Relaxed structures: Sr5Cd4Al

In Sr5Cd4Al, every Cd atom was replaced by Zn, Ag, In or Hg. Each began in the structure of Sr5Cd4Al, and the atoms and the lattice relaxed within its symmetry.

Sr5In4Al (P4/mmm), held on the lattice of Sr5Cd4Al, relaxed in PBEsol (GPAW):
{"group": "P4/mmm", "cell": {"a": 3.968, "c": 19.726}, "sites": [["Al", "1a", 0, 0, 0], ["In", "2g", 0, 0, 0.1951], ["In", "2g", 0, 0, 0.3999], ["Sr", "1d", 0.5, 0.5, 0.5], ["Sr", "2h", 0.5, 0.5, 0.0951], ["Sr", "2h", 0.5, 0.5, 0.2978]]}
